Relaxed structures: YBaCuFeO5

A uniaxial stress strained YBaCuFeO5 along [001]. Positive strain is tensile. The atoms and the rest of the lattice relaxed, so that the only stress is the imposed one.

YBaCuFeO5 (P4mm), spin-polarized, not the ground state, relaxed in r2SCAN:
{"group": "P4mm", "cell": {"a": 3.866, "c": 7.749}, "sites": [["Ba", "1a", 0, 0, 0.9965], ["Cu", "1b", 0.5, 0.5, 0.2574], ["Fe", "1b", 0.5, 0.5, 0.707], ["O", "1b", 0.5, 0.5, 0.9435], ["O", "2c", 0, 0.5, 0.2776], ["O", "2c", 0, 0.5, 0.6426], ["Y", "1a", 0, 0, 0.4632]]}

YBaCuFeO5 (P4mm), spin-polarized, not the ground state, relaxed in PBEsol:
{"group": "P4mm", "cell": {"a": 3.843, "c": 7.528}, "sites": [["Ba", "1a", 0, 0, 0.9871], ["Cu", "1b", 0.5, 0.5, 0.2539], ["Fe", "1b", 0.5, 0.5, 0.7023], ["O", "1b", 0.5, 0.5, 0.9461], ["O", "2c", 0, 0.5, 0.2775], ["O", "2c", 0, 0.5, 0.6515], ["Y", "1a", 0, 0, 0.4607]]}

YBaCuFeO5 (P4mm), spin-polarized, not the ground state, relaxed in HSE06:
{"group": "P4mm", "cell": {"a": 3.866, "c": 7.787}, "sites": [["Ba", "1a", 0, 0, 0.9992], ["Cu", "1b", 0.5, 0.5, 0.2483], ["Fe", "1b", 0.5, 0.5, 0.7101], ["O", "1b", 0.5, 0.5, 0.9459], ["O", "2c", 0, 0.5, 0.2793], ["O", "2c", 0, 0.5, 0.6407], ["Y", "1a", 0, 0, 0.4645]]}

YBaCuFeO5 (P4mm), -1% uniaxial strain along [001], spin-polarized, not the ground state, relaxed in r2SCAN:
{"group": "P4mm", "cell": {"a": 3.872, "c": 7.674}, "sites": [["Ba", "1a", 0, 0, 0.9938], ["Cu", "1b", 0.5, 0.5, 0.2557], ["Fe", "1b", 0.5, 0.5, 0.707], ["O", "1b", 0.5, 0.5, 0.9457], ["O", "2c", 0, 0.5, 0.2771], ["O", "2c", 0, 0.5, 0.6446], ["Y", "1a", 0, 0, 0.4625]]}

YBaCuFeO5 (P4mm), -1% uniaxial strain along [001], spin-polarized, not the ground state, relaxed in PBEsol:
{"group": "P4mm", "cell": {"a": 3.849, "c": 7.453}, "sites": [["Ba", "1a", 0, 0, 0.9847], ["Cu", "1b", 0.5, 0.5, 0.2526], ["Fe", "1b", 0.5, 0.5, 0.7021], ["O", "1b", 0.5, 0.5, 0.9481], ["O", "2c", 0, 0.5, 0.2769], ["O", "2c", 0, 0.5, 0.6533], ["Y", "1a", 0, 0, 0.4603]]}

YBaCuFeO5 (P4mm), -1% uniaxial strain along [001], spin-polarized, not the ground state, relaxed in HSE06:
{"group": "P4mm", "cell": {"a": 3.873, "c": 7.706}, "sites": [["Ba", "1a", 0, 0, 0.9961], ["Cu", "1b", 0.5, 0.5, 0.2468], ["Fe", "1b", 0.5, 0.5, 0.7102], ["O", "1b", 0.5, 0.5, 0.9479], ["O", "2c", 0, 0.5, 0.279], ["O", "2c", 0, 0.5, 0.6427], ["Y", "1a", 0, 0, 0.4638]]}

YBaCuFeO5 (P4mm), +1% uniaxial strain along [001], spin-polarized, not the ground state, relaxed in r2SCAN:
{"group": "P4mm", "cell": {"a": 3.859, "c": 7.829}, "sites": [["Ba", "1a", 0, 0, 0.9995], ["Cu", "1b", 0.5, 0.5, 0.2592], ["Fe", "1b", 0.5, 0.5, 0.7069], ["O", "1b", 0.5, 0.5, 0.9412], ["O", "2c", 0, 0.5, 0.2781], ["O", "2c", 0, 0.5, 0.6405], ["Y", "1a", 0, 0, 0.4641]]}

YBaCuFeO5 (P4mm), +1% uniaxial strain along [001], spin-polarized, not the ground state, relaxed in PBEsol:
{"group": "P4mm", "cell": {"a": 3.837, "c": 7.604}, "sites": [["Ba", "1a", 0, 0, 0.9896], ["Cu", "1b", 0.5, 0.5, 0.255], ["Fe", "1b", 0.5, 0.5, 0.7024], ["O", "1b", 0.5, 0.5, 0.9442], ["O", "2c", 0, 0.5, 0.2782], ["O", "2c", 0, 0.5, 0.6497], ["Y", "1a", 0, 0, 0.4612]]}

YBaCuFeO5 (P4mm), +2% uniaxial strain along [001], spin-polarized, not the ground state, relaxed in r2SCAN:
{"group": "P4mm", "cell": {"a": 3.854, "c": 7.906}, "sites": [["Ba", "1a", 0, 0, 0.0024], ["Cu", "1b", 0.5, 0.5, 0.2611], ["Fe", "1b", 0.5, 0.5, 0.7067], ["O", "1b", 0.5, 0.5, 0.9389], ["O", "2c", 0, 0.5, 0.2786], ["O", "2c", 0, 0.5, 0.6385], ["Y", "1a", 0, 0, 0.4648]]}

YBaCuFeO5 (P4mm), +2% uniaxial strain along [001], spin-polarized, not the ground state, relaxed in PBEsol:
{"group": "P4mm", "cell": {"a": 3.832, "c": 7.679}, "sites": [["Ba", "1a", 0, 0, 0.9925], ["Cu", "1b", 0.5, 0.5, 0.2571], ["Fe", "1b", 0.5, 0.5, 0.7022], ["O", "1b", 0.5, 0.5, 0.9418], ["O", "2c", 0, 0.5, 0.2787], ["O", "2c", 0, 0.5, 0.6476], ["Y", "1a", 0, 0, 0.4618]]}

YBaCuFeO5 (P4mm), +2% uniaxial strain along [001], spin-polarized, not the ground state, relaxed in HSE06:
{"group": "P4mm", "cell": {"a": 3.854, "c": 7.939}, "sites": [["Ba", "1a", 0, 0, 0.0049], ["Cu", "1b", 0.5, 0.5, 0.252], ["Fe", "1b", 0.5, 0.5, 0.7096], ["O", "1b", 0.5, 0.5, 0.9415], ["O", "2c", 0, 0.5, 0.2802], ["O", "2c", 0, 0.5, 0.637], ["Y", "1a", 0, 0, 0.4659]]}

YBaCuFeO5 (P4mm), +2% uniaxial strain along [001], other dimensions held, spin-polarized, not the ground state, relaxed in r2SCAN:
{"group": "P4mm", "cell": {"a": 3.865, "c": 7.906}, "sites": [["Ba", "1a", 0, 0, 0.0023], ["Cu", "1b", 0.5, 0.5, 0.2613], ["Fe", "1b", 0.5, 0.5, 0.7065], ["O", "1b", 0.5, 0.5, 0.9387], ["O", "2c", 0, 0.5, 0.2787], ["O", "2c", 0, 0.5, 0.6385], ["Y", "1a", 0, 0, 0.465]]}

YBaCuFeO5 (P4mm), +2% uniaxial strain along [001], other dimensions held, spin-polarized, not the ground state, relaxed in PBEsol:
{"group": "P4mm", "cell": {"a": 3.843, "c": 7.679}, "sites": [["Ba", "1a", 0, 0, 0.9927], ["Cu", "1b", 0.5, 0.5, 0.2573], ["Fe", "1b", 0.5, 0.5, 0.7022], ["O", "1b", 0.5, 0.5, 0.9416], ["O", "2c", 0, 0.5, 0.2787], ["O", "2c", 0, 0.5, 0.6475], ["Y", "1a", 0, 0, 0.4618]]}

YBaCuFeO5 (P4mm), +2% uniaxial strain along [001], other dimensions held, spin-polarized, not the ground state, relaxed in HSE06:
{"group": "P4mm", "cell": {"a": 3.866, "c": 7.939}, "sites": [["Ba", "1a", 0, 0, 0.0048], ["Cu", "1b", 0.5, 0.5, 0.2523], ["Fe", "1b", 0.5, 0.5, 0.7094], ["O", "1b", 0.5, 0.5, 0.9413], ["O", "2c", 0, 0.5, 0.2801], ["O", "2c", 0, 0.5, 0.637], ["Y", "1a", 0, 0, 0.4661]]}
